Relaxed structures from a DFT study of interstitial Cu in GeSi (F-43m)

They can include metastable forms and reference structures, such as a clean host or a free molecule. Learned potentials proposed many of the starting structures, and made any amorphous part.

A periodic cell (CuGe64Si64, charge +1), relaxed in r2SCAN:
129
Lattice="-11.0936 0 11.0936 0 11.0936 11.0936 -11.0936 11.0936 0" pbc="T T T"
Ge -2.77 0.004 2.767
Ge -5.54 2.781 2.766
Ge -2.773 5.546 2.783
Ge -8.313 5.556 2.766
Ge -5.543 8.32 2.781
Ge -8.332 11.092 2.785
Ge -11.091 13.855 2.784
Si -4.164 4.165 4.164
Si -6.931 6.936 4.162
Si -9.715 9.702 4.168
Si -12.483 12.474 4.167
Ge -5.537 0.019 5.528
Ge -8.317 2.779 5.543
Ge -2.77 2.778 5.543
Ge -5.548 5.549 5.549
Ge 0 5.547 5.547
Ge -11.077 5.56 5.53
Ge -8.315 8.323 5.547
Ge -8.333 13.854 5.545
Ge -11.104 11.082 5.556
Si -6.935 4.164 6.934
Si -9.692 6.931 6.928
Si -4.159 6.936 6.932
Si -12.496 9.692 6.948
Si -6.928 9.71 6.932
Si -15.259 12.498 6.925
Si -9.716 12.473 6.937
Si -12.48 15.256 6.933
Ge -5.546 2.78 8.321
Ge -8.316 5.548 8.325
Ge -2.771 5.548 8.318
Ge -11.063 8.317 8.327
Ge -5.543 8.322 8.318
Ge -13.872 11.123 8.324
Ge -8.313 11.096 8.316
Ge -11.091 13.871 8.318
Ge -5.545 13.859 8.318
Ge -8.331 16.64 8.32
Cu -14.262 7.935 8.706
Si -9.699 4.151 9.702
Si -12.399 6.898 9.748
Si -6.928 6.938 9.705
Si -9.69 9.719 9.711
Si -4.157 9.709 9.704
Si -15.291 9.787 9.743
Si -18.035 12.489 9.698
Si -12.474 12.497 9.712
Si -6.93 12.481 9.708
Si -15.252 15.259 9.704
Si -9.711 15.258 9.71
Si -12.48 18.03 9.705
Ge -11.093 0 11.091
Ge -11.06 5.493 11.149
Ge -5.545 5.548 11.091
Ge -16.636 5.55 11.09
Ge -8.315 8.319 11.092
Ge -2.771 8.322 11.091
Ge -16.692 11.124 11.143
Ge -11.076 11.112 11.083
Ge -5.545 11.091 11.091
Ge -19.413 13.863 11.1
Ge -13.87 13.872 11.093
Ge -8.312 13.875 11.086
Ge -2.773 13.858 11.092
Ge -11.096 16.643 11.095
Ge -8.328 19.413 11.089
Ge -13.847 8.336 11.16
Si -12.495 4.14 12.502
Si -15.258 6.928 12.49
Si -9.698 6.943 12.49
Si -18.047 9.692 12.5
Si -12.443 9.746 12.491
Si -6.933 9.71 12.478
Si -20.803 12.478 12.482
Si -15.247 12.488 12.487
Si -9.696 12.495 12.478
Si -4.163 12.48 12.476
Si -18.024 15.256 12.476
Si -12.481 15.257 12.48
Si -6.93 15.261 12.476
Si -15.253 18.031 12.475
Si -9.709 18.03 12.477
Si -12.48 20.803 12.477
Ge -11.09 8.321 13.872
Ge -5.546 8.319 13.86
Ge -13.865 11.097 13.871
Ge -8.316 11.099 13.861
Ge -16.647 13.863 13.866
Ge -11.089 13.873 13.863
Ge -19.413 16.632 13.867
Ge -13.873 16.64 13.862
Ge -11.093 19.416 13.862
Si -9.705 9.72 15.25
Si -6.933 12.495 15.242
Si -15.251 15.245 15.245
Si -9.696 15.261 15.243
Si -18.037 18.038 15.243
Si -12.476 18.024 15.238
Si -15.26 20.813 15.236
Si -12.479 6.937 15.255
Si -15.249 9.709 15.255
Si -18.03 12.478 15.256
Si -12.471 12.486 15.25
Si -20.804 15.254 15.256
Ge -13.865 8.32 16.64
Ge -8.327 8.322 16.636
Ge -16.637 11.095 16.639
Ge -11.094 11.095 16.64
Ge -13.866 13.863 16.636
Ge -16.698 16.587 16.606
Ge -13.875 19.41 16.609
Si -15.296 17.99 17.943
Si -12.479 9.709 18.025
Si -15.249 12.481 18.025
Si -9.705 12.486 18.018
Si -18.051 15.233 18.041
Si -12.445 15.246 17.991
Si -20.803 18.032 18.025
Si -18.039 20.84 17.988
Ge -11.093 8.321 19.412
Ge -13.864 11.093 19.411
Ge -8.325 11.097 19.411
Ge -11.091 13.862 19.413
Ge -13.851 16.577 19.397
Ge -16.709 19.429 19.392
Si -12.48 12.481 20.797
Si -15.26 15.244 20.806
Si -18.038 18.02 20.804
Si -20.803 20.803 20.796

A periodic cell (CuGe27Si27, charge +1), relaxed in r2SCAN:
55
Lattice="-8.3202 0 8.3202 0 8.3202 8.3202 -8.3202 8.3202 0" pbc="T T T"
Ge -2.798 2.808 0.045
Ge -5.549 5.548 0.006
Ge -8.319 8.325 0.015
Ge -2.804 0.036 2.804
Ge -5.576 2.804 2.819
Ge -2.766 5.544 2.81
Ge -8.312 11.095 2.797
Si -6.885 7.004 4.131
Si -4.145 4.157 4.193
Si -9.703 9.721 4.176
Cu -7.768 5.027 5.029
Ge -8.299 8.336 5.542
Ge -5.461 5.552 5.628
Ge -13.871 8.309 5.57
Ge -2.77 8.325 5.566
Ge -11.083 11.086 5.572
Ge -5.543 11.096 5.557
Ge -8.319 13.862 5.566
Si -9.664 6.904 6.909
Si -12.45 9.676 6.941
Si -6.928 9.724 6.944
Si -6.896 4.123 7.048
Si -4.149 6.997 7.005
Si -9.707 12.489 6.95
Ge -11.051 8.279 8.303
Ge -8.322 11.091 8.326
Ge -11.095 13.865 8.334
Ge -8.311 5.543 8.366
Ge -5.563 8.356 8.367
Ge -13.808 11.026 8.374
Si -9.704 4.167 9.746
Si -12.438 6.908 9.692
Si -6.927 6.946 9.738
Si -15.258 9.699 9.737
Si -9.688 9.68 9.696
Si -4.187 9.755 9.748
Si -12.48 12.499 9.726
Si -6.938 12.487 9.702
Si -9.764 15.318 9.708
Ge -8.355 13.898 11.014
Ge -13.799 8.323 11.055
Ge -8.324 8.311 11.119
Ge -11.114 11.037 11.052
Ge -13.869 13.866 11.117
Si -9.778 12.452 12.449
Si -9.704 6.937 12.511
Si -12.478 9.709 12.503
Si -6.934 9.697 12.505
Si -15.252 12.487 12.5
Si -12.489 15.265 12.493
Ge -8.341 11.017 13.914
Ge -11.109 13.863 13.868
Si -9.754 9.715 15.324
Si -12.487 12.491 15.262
Si -15.262 15.256 15.271

A periodic cell (CuGe64Si64, charge +1), relaxed in r2SCAN:
129
Lattice="-11.0936 0 11.0936 0 11.0936 11.0936 -11.0936 11.0936 0" pbc="T T T"
Ge -0.001 0.004 0.001
Ge -2.781 2.779 0.008
Ge -2.779 0.006 2.775
Ge -5.555 2.779 2.78
Ge -11.114 8.34 2.787
Si -6.904 7.011 4.126
Si -4.137 4.149 4.153
Si -9.711 9.722 4.156
Si -12.475 12.478 4.156
Cu -7.782 5.02 5.016
Ge -8.319 8.342 5.544
Ge -11.097 11.093 5.55
Ge -13.851 13.861 5.548
Ge -8.32 13.867 5.546
Ge -11.091 16.639 5.547
Ge -5.452 5.561 5.572
Si -9.692 6.92 6.922
Si -12.472 9.696 6.931
Si -6.93 9.721 6.934
Si -15.229 12.456 6.919
Si -9.707 12.481 6.93
Si -12.476 15.257 6.934
Si -6.89 4.122 7.018
Si -4.144 6.979 6.979
Ge -11.114 2.789 8.34
Ge -8.313 5.542 8.344
Ge -11.083 8.306 8.312
Ge -5.563 8.339 8.34
Ge -19.411 11.088 8.324
Ge -13.854 11.076 8.323
Ge -8.324 11.093 8.319
Ge -2.776 11.097 8.322
Ge -11.093 13.864 8.318
Ge -13.86 16.638 8.325
Ge -16.583 13.812 8.351
Si -9.706 4.156 9.72
Si -12.472 6.925 9.699
Si -6.93 6.938 9.723
Si -15.252 9.7 9.705
Si -9.705 9.699 9.699
Si -4.16 9.718 9.716
Si -18.028 12.47 9.715
Si -12.477 12.478 9.703
Si -6.93 12.477 9.698
Si -15.243 15.259 9.716
Si -9.707 15.256 9.701
Si -12.48 18.036 9.706
Ge -11.09 5.546 11.096
Ge -19.414 8.324 11.088
Ge -13.855 8.314 11.082
Ge -8.324 8.319 11.097
Ge -2.776 8.322 11.095
Ge -16.632 11.087 11.094
Ge -11.096 11.079 11.083
Ge -5.55 11.098 11.099
Ge -19.408 13.862 11.098
Ge -13.866 13.856 11.094
Ge -8.32 13.86 11.076
Ge -16.638 16.637 11.1
Ge -11.099 16.636 11.085
Si -12.475 4.159 12.479
Si -15.233 6.915 12.461
Si -9.707 6.933 12.483
Si -18.031 9.712 12.474
Si -12.478 9.701 12.478
Si -6.931 9.703 12.478
Si -20.801 12.481 12.481
Si -15.257 12.481 12.484
Si -9.691 12.457 12.456
Si -4.168 12.487 12.485
Si -6.928 15.244 12.457
Si -18.027 15.254 12.482
Si -12.487 15.258 12.472
Si -15.253 18.03 12.481
Si -9.755 18.072 12.46
Si -12.49 20.812 12.477
Ge -16.592 8.341 13.82
Ge -11.118 13.814 13.814
Ge -8.347 16.659 13.772
Ge -13.852 5.545 13.867
Ge -11.093 8.319 13.869
Ge -19.411 11.096 13.866
Ge -13.867 11.087 13.861
Ge -8.321 11.078 13.865
Ge -22.184 13.867 13.867
Ge -16.642 13.867 13.868
Ge -19.413 16.638 13.868
Ge -13.87 16.637 13.866
Ge -16.641 19.411 13.868
Si -6.925 12.458 15.246
Si -9.786 15.22 15.216
Si -12.495 18.032 15.25
Si -15.251 20.798 15.249
Si -12.477 6.935 15.258
Si -15.247 9.711 15.259
Si -9.707 9.704 15.258
Si -18.028 12.482 15.253
Si -12.487 12.471 15.254
Si -20.799 15.254 15.253
Si -15.255 15.254 15.252
Si -18.027 18.026 15.253
Ge -13.861 8.324 16.641
Ge -16.639 11.097 16.636
Ge -11.097 11.088 16.639
Ge -13.87 13.864 16.635
Ge -16.641 16.639 16.639
Ge -11.115 16.639 16.636
Ge -19.413 19.41 16.641
Ge -13.871 19.413 16.643
Ge -16.637 22.172 16.641
Ge -8.337 13.778 16.662
Si -12.481 9.711 18.034
Si -15.253 12.482 18.025
Si -18.026 15.254 18.024
Si -12.493 15.251 18.026
Si -20.799 18.026 18.027
Si -15.256 18.026 18.025
Si -18.03 20.797 18.027
Si -9.75 12.467 18.07
Ge -11.091 8.319 19.411
Ge -16.639 13.867 19.41
Ge -19.412 16.638 19.411
Ge -13.869 16.64 19.411
Ge -16.642 19.411 19.413
Si -12.491 12.484 20.811
Si -15.252 15.253 20.795
Si -18.031 18.028 20.797
Si -20.807 20.804 20.8
Ge -16.639 16.638 22.174

A periodic cell (CuGe27Si27, atomic moments summing to 0.4 μB), relaxed in r2SCAN:
55
Lattice="-8.3202 0 8.3202 0 8.3202 8.3202 -8.3202 8.3202 0" pbc="T T T"
Cu -6.871 9.635 4.011
Si -4.146 4.153 4.134
Si -6.906 6.954 4.13
Si -9.711 9.694 4.146
Ge -5.537 5.534 5.517
Ge -11.091 11.077 5.532
Ge -8.312 13.842 5.533
Ge -8.334 8.266 5.557
Si -6.918 4.149 6.907
Si -9.735 6.893 6.933
Si -4.147 6.914 6.913
Si -12.471 9.693 6.914
Si -6.929 9.687 6.928
Si -9.7 12.462 6.919
Ge -8.299 5.533 8.284
Ge -11.065 8.302 8.277
Ge -5.532 8.292 8.303
Ge -13.856 11.071 8.3
Ge -8.31 11.077 8.309
Ge -11.084 13.845 8.303
Si -9.722 4.177 9.634
Si -12.382 6.855 9.591
Si -6.924 6.915 9.686
Si -15.228 9.681 9.695
Si -9.697 9.691 9.684
Si -4.146 9.689 9.685
Si -12.469 12.46 9.685
Si -6.915 12.473 9.686
Si -9.694 15.233 9.687
Ge -8.371 2.793 11.031
Ge -13.767 8.194 10.988
Ge -11.067 5.517 11.074
Ge -8.307 8.301 11.07
Ge -11.084 11.067 11.069
Ge -5.53 11.077 11.07
Ge -13.857 13.841 11.07
Ge -8.296 13.856 11.078
Ge -11.083 16.612 11.072
Si -12.472 9.67 12.443
Si -9.689 6.915 12.457
Si -6.921 9.697 12.457
Si -15.249 12.467 12.459
Si -9.694 12.468 12.452
Si -12.474 15.236 12.457
Ge -11.08 8.29 13.843
Ge -8.309 11.078 13.843
Ge -11.083 13.843 13.832
Ge -13.855 16.622 13.845
Ge -13.832 11.081 13.882
Si -9.689 9.682 15.227
Si -12.442 12.483 15.238
Si -15.243 15.241 15.23
Ge -11.083 11.052 16.605
Ge -13.859 13.833 16.597
Ge -16.626 16.616 16.626

A periodic cell (CuGe27Si27, charge +1), relaxed in HSE06:
55
Lattice="-8.3202 0 8.3202 0 8.3202 8.3202 -8.3202 8.3202 0" pbc="T T T"
Ge -2.751 2.717 0.047
Ge -5.545 5.535 0.049
Ge -0.061 2.706 2.737
Ge -5.555 2.766 2.793
Ge -8.329 5.536 2.796
Ge -2.788 5.533 2.793
Ge -5.559 8.306 2.796
Si -4.173 4.157 4.179
Si -6.941 6.924 4.178
Si -9.73 9.687 4.187
Ge -0.041 5.528 5.547
Ge -5.553 0.025 5.563
Ge -8.329 2.766 5.564
Ge -11.075 5.539 5.577
Ge -5.558 5.534 5.563
Ge -8.326 8.306 5.56
Ge -2.792 8.303 5.562
Ge -11.106 11.085 5.559
Ge -5.563 11.057 5.561
Si -6.942 4.156 6.947
Si -4.173 6.923 6.948
Si -9.709 6.947 6.966
Si -12.477 9.713 6.963
Si -6.957 9.701 6.96
Si -9.72 12.464 6.955
Ge -8.328 5.533 8.331
Ge -11.099 8.319 8.344
Ge -5.56 8.304 8.329
Ge -0.03 8.314 8.345
Ge -13.88 11.086 8.335
Ge -8.33 11.086 8.341
Ge -11.108 13.852 8.331
Si -9.723 4.17 9.716
Si -12.476 6.944 9.733
Si -6.962 6.944 9.716
Si -15.252 9.685 9.709
Si -9.717 9.713 9.725
Si -4.19 9.694 9.725
Si -12.484 12.466 9.72
Si -6.949 12.47 9.73
Si -9.717 15.228 9.719
Ge -5.574 5.53 11.079
Ge -8.336 8.319 11.107
Ge -2.769 8.319 11.081
Ge -11.103 11.086 11.112
Si -15.328 12.418 12.436
Si -9.724 6.943 12.481
Si -12.483 9.701 12.488
Si -6.955 9.711 12.486
Si -9.716 12.47 12.493
Si -12.47 15.278 12.475
Cu -13.899 13.772 13.831
Si -9.713 9.691 15.251
Si -12.45 12.441 15.315
Si -15.277 15.269 15.285

A periodic cell (CuGe27Si27, net moment 1 μB), relaxed in HSE06:
55
Lattice="-8.3202 0 8.3202 0 8.3202 8.3202 -8.3202 8.3202 0" pbc="T T T"
Ge -5.555 5.532 0.048
Ge -0.049 2.713 2.75
Ge -8.332 5.538 2.792
Ge -2.786 5.535 2.792
Ge -5.557 8.31 2.793
Si -4.172 4.15 4.177
Si -6.942 6.928 4.179
Si -9.727 9.687 4.179
Ge -5.554 0.007 5.562
Ge -11.078 5.537 5.566
Ge -5.558 5.532 5.563
Ge -0.037 5.526 5.554
Ge -8.327 8.311 5.563
Ge -2.789 8.308 5.562
Ge -11.101 11.08 5.56
Ge -5.564 11.059 5.559
Si -6.944 4.151 6.949
Si -4.173 6.926 6.949
Si -9.711 6.941 6.956
Si -12.487 9.713 6.954
Si -6.951 9.702 6.957
Si -9.726 12.472 6.955
Ge -8.33 5.536 8.334
Ge -11.103 8.318 8.338
Ge -5.56 8.308 8.334
Ge -13.882 11.08 8.338
Ge -8.332 11.089 8.34
Ge -2.767 11.051 8.35
Ge -11.105 13.856 8.336
Ge -8.348 16.621 8.344
Si -9.724 4.167 9.716
Si -12.484 6.94 9.73
Si -6.953 6.938 9.72
Si -15.261 9.682 9.71
Si -9.718 9.711 9.726
Si -4.179 9.693 9.726
Si -12.487 12.47 9.716
Si -6.95 12.474 9.735
Si -9.715 15.249 9.72
Ge -5.567 5.526 11.084
Ge -8.332 8.317 11.111
Ge -11.103 11.089 11.112
Ge -5.555 11.079 11.108
Ge -11.085 16.628 11.086
Si -15.315 12.437 12.447
Si -9.723 6.938 12.49
Si -12.486 9.701 12.492
Si -6.946 9.71 12.494
Si -9.71 12.476 12.494
Si -12.487 15.263 12.487
Cu -13.894 13.783 13.836
Ge -8.334 11.08 13.885
Si -9.712 9.691 15.262
Si -12.467 12.461 15.299
Si -15.261 15.253 15.267

A periodic cell (CuGe27Si27, charge -1), relaxed in HSE06:
55
Lattice="-8.3202 0 8.3202 0 8.3202 8.3202 -8.3202 8.3202 0" pbc="T T T"
Ge -0.032 0.011 0.034
Ge -5.563 5.535 0.03
Ge -2.774 5.546 2.776
Ge -11.071 8.319 2.764
Ge -5.546 8.317 2.772
Ge -8.324 11.082 2.779
Si -4.161 4.152 4.162
Si -6.932 6.937 4.162
Si -9.705 9.706 4.159
Ge -11.064 5.534 5.535
Ge -5.547 5.537 5.549
Ge -2.772 8.319 5.549
Ge -11.088 11.082 5.548
Ge -5.548 11.052 5.547
Ge -5.552 0.003 5.551
Ge -0.026 5.539 5.563
Ge -8.32 8.318 5.55
Si -6.935 4.153 6.935
Si -9.703 6.937 6.927
Si -4.162 6.937 6.937
Si -12.487 9.717 6.931
Si -6.933 9.701 6.936
Si -9.723 12.484 6.943
Ge -8.321 5.545 8.323
Ge -11.098 8.315 8.315
Ge -5.548 8.318 8.328
Ge -13.873 11.079 8.327
Ge -8.323 11.092 8.322
Ge -2.773 11.086 8.325
Ge -11.087 13.87 8.326
Si -9.706 4.173 9.711
Si -12.487 6.936 9.71
Si -6.929 6.936 9.707
Si -15.259 9.709 9.716
Si -9.707 9.709 9.708
Si -4.158 9.705 9.711
Si -12.473 12.481 9.69
Si -6.941 12.482 9.723
Si -9.708 15.281 9.716
Ge -5.536 5.53 11.066
Ge -8.316 8.316 11.101
Ge -11.091 11.093 11.093
Ge -5.545 11.078 11.09
Ge -8.323 13.867 11.091
Si -9.712 6.939 12.488
Si -12.479 9.701 12.479
Si -6.93 9.718 12.487
Si -15.258 12.487 12.477
Si -9.69 12.484 12.474
Si -12.485 15.263 12.479
Ge -8.328 11.08 13.871
Cu -13.886 13.89 13.877
Si -9.712 9.711 15.258
Si -12.477 12.482 15.262
Si -15.269 15.281 15.272

A periodic cell (CuGe27Si27, charge +1), relaxed in DD-RSH-CAM:
55
Lattice="-8.3202 0 8.3202 0 8.3202 8.3202 -8.3202 8.3202 0" pbc="T T T"
Ge -5.545 5.536 0.049
Ge -2.747 2.713 0.051
Ge -0.064 2.703 2.733
Ge -5.556 2.767 2.794
Ge -8.328 5.535 2.796
Ge -2.788 5.533 2.794
Ge -5.559 8.305 2.796
Si -4.173 4.157 4.179
Si -6.941 6.924 4.179
Si -9.729 9.687 4.188
Ge -0.042 5.529 5.547
Ge -5.553 0.024 5.563
Ge -8.328 2.767 5.564
Ge -11.075 5.539 5.577
Ge -5.558 5.534 5.563
Ge -8.325 8.305 5.56
Ge -2.792 8.302 5.562
Ge -11.106 11.085 5.56
Ge -5.563 11.056 5.561
Si -6.942 4.156 6.947
Si -4.174 6.923 6.948
Si -9.709 6.947 6.966
Si -12.478 9.713 6.963
Si -6.957 9.7 6.96
Si -9.72 12.465 6.955
Ge -8.327 5.533 8.33
Ge -11.099 8.319 8.345
Ge -5.56 8.303 8.328
Ge -0.034 8.318 8.349
Ge -13.88 11.086 8.334
Ge -8.33 11.086 8.341
Ge -11.109 13.852 8.33
Si -9.723 4.173 9.716
Si -12.476 6.944 9.733
Si -6.961 6.944 9.716
Si -15.25 9.686 9.71
Si -9.717 9.714 9.725
Si -4.192 9.695 9.725
Si -12.485 12.467 9.72
Si -6.949 12.471 9.73
Si -9.717 15.227 9.719
Ge -5.574 5.53 11.077
Ge -8.336 8.319 11.107
Ge -2.766 8.322 11.078
Ge -11.103 11.086 11.112
Si -15.332 12.415 12.432
Si -9.725 6.942 12.481
Si -12.483 9.701 12.488
Si -6.954 9.711 12.487
Si -9.716 12.471 12.494
Si -12.465 15.281 12.47
Cu -13.898 13.775 13.833
Si -9.713 9.691 15.249
Si -12.445 12.436 15.319
Si -15.283 15.273 15.29

A periodic cell (CuGe27Si27, net moment 1 μB), relaxed in DD-RSH-CAM:
55
Lattice="-8.3202 0 8.3202 0 8.3202 8.3202 -8.3202 8.3202 0" pbc="T T T"
Ge -2.759 2.722 0.039
Ge -5.555 5.532 0.046
Ge -0.052 2.71 2.747
Ge -2.787 5.534 2.791
Ge -5.559 8.308 2.792
Si -4.173 4.151 4.178
Si -6.943 6.925 4.177
Si -9.726 9.689 4.181
Ge -5.557 0.003 5.561
Ge -11.077 5.537 5.565
Ge -5.558 5.53 5.563
Ge -0.038 5.529 5.555
Ge -8.328 8.308 5.562
Ge -2.789 8.306 5.563
Ge -11.102 11.08 5.56
Ge -5.563 11.054 5.56
Si -6.944 4.151 6.948
Si -4.173 6.924 6.949
Si -9.711 6.941 6.955
Si -12.489 9.71 6.951
Si -6.952 9.7 6.957
Si -9.726 12.473 6.954
Ge -8.33 5.535 8.333
Ge -11.104 8.315 8.337
Ge -5.558 8.306 8.333
Ge -13.881 11.079 8.337
Ge -8.333 11.089 8.34
Ge -11.104 13.854 8.337
Ge -8.358 16.63 8.356
Si -9.722 4.168 9.717
Si -12.486 6.939 9.73
Si -6.953 6.939 9.716
Si -15.259 9.687 9.711
Si -9.718 9.71 9.724
Si -4.181 9.693 9.728
Si -12.489 12.472 9.716
Si -6.948 12.475 9.734
Si -9.716 15.247 9.721
Ge -5.567 5.53 11.082
Ge -8.332 8.315 11.111
Ge -11.102 11.089 11.11
Ge -5.556 11.079 11.11
Ge -8.332 13.856 11.11
Ge -11.075 16.634 11.078
Si -15.32 12.432 12.441
Si -9.725 6.938 12.49
Si -12.487 9.701 12.49
Si -6.946 9.71 12.494
Si -9.71 12.477 12.493
Si -12.477 15.278 12.475
Cu -13.89 13.789 13.843
Ge -8.333 11.08 13.883
Si -9.712 9.693 15.259
Si -12.455 12.448 15.309
Si -15.275 15.269 15.28

A periodic cell (CuGe27Si27, charge -1), relaxed in DD-RSH-CAM:
55
Lattice="-8.3202 0 8.3202 0 8.3202 8.3202 -8.3202 8.3202 0" pbc="T T T"
Ge -0.041 0.015 0.043
Ge -2.762 2.752 0.018
Ge -5.561 5.536 0.031
Ge -11.056 8.328 2.749
Ge -0.018 2.748 2.765
Ge -2.775 5.546 2.778
Ge -5.548 8.316 2.775
Si -4.162 4.154 4.164
Si -6.933 6.934 4.162
Si -9.707 9.708 4.165
Ge -11.064 5.537 5.537
Ge -5.547 5.534 5.55
Ge -8.319 8.316 5.549
Ge -5.549 11.048 5.548
Ge -11.089 11.083 5.549
Ge -0.026 5.539 5.561
Ge -2.773 8.316 5.551
Si -6.934 4.153 6.934
Si -9.702 6.941 6.929
Si -4.161 6.933 6.937
Si -12.487 9.716 6.931
Si -6.935 9.702 6.939
Si -9.721 12.485 6.943
Ge -8.319 5.545 8.322
Ge -11.098 8.315 8.317
Ge -5.546 8.315 8.326
Ge -13.87 11.08 8.327
Ge -8.323 11.094 8.325
Ge -11.087 13.864 8.328
Si -9.707 4.181 9.71
Si -12.487 6.94 9.713
Si -6.93 6.941 9.706
Si -15.252 9.709 9.711
Si -9.707 9.711 9.708
Si -4.165 9.706 9.714
Si -12.475 12.483 9.695
Si -6.94 12.483 9.723
Si -9.707 15.274 9.713
Ge -5.54 5.534 11.069
Ge -8.318 8.316 11.101
Ge -11.089 11.093 11.092
Ge -5.547 11.08 11.094
Ge -8.325 13.863 11.092
Si -9.713 6.943 12.487
Si -12.479 9.704 12.479
Si -6.931 9.716 12.486
Si -15.272 12.471 12.462
Si -9.694 12.487 12.475
Si -12.471 15.282 12.464
Ge -5.551 8.319 13.869
Ge -8.327 11.082 13.868
Cu -13.884 13.888 13.875
Si -9.709 9.712 15.252
Si -12.464 12.469 15.275
Si -15.277 15.293 15.28
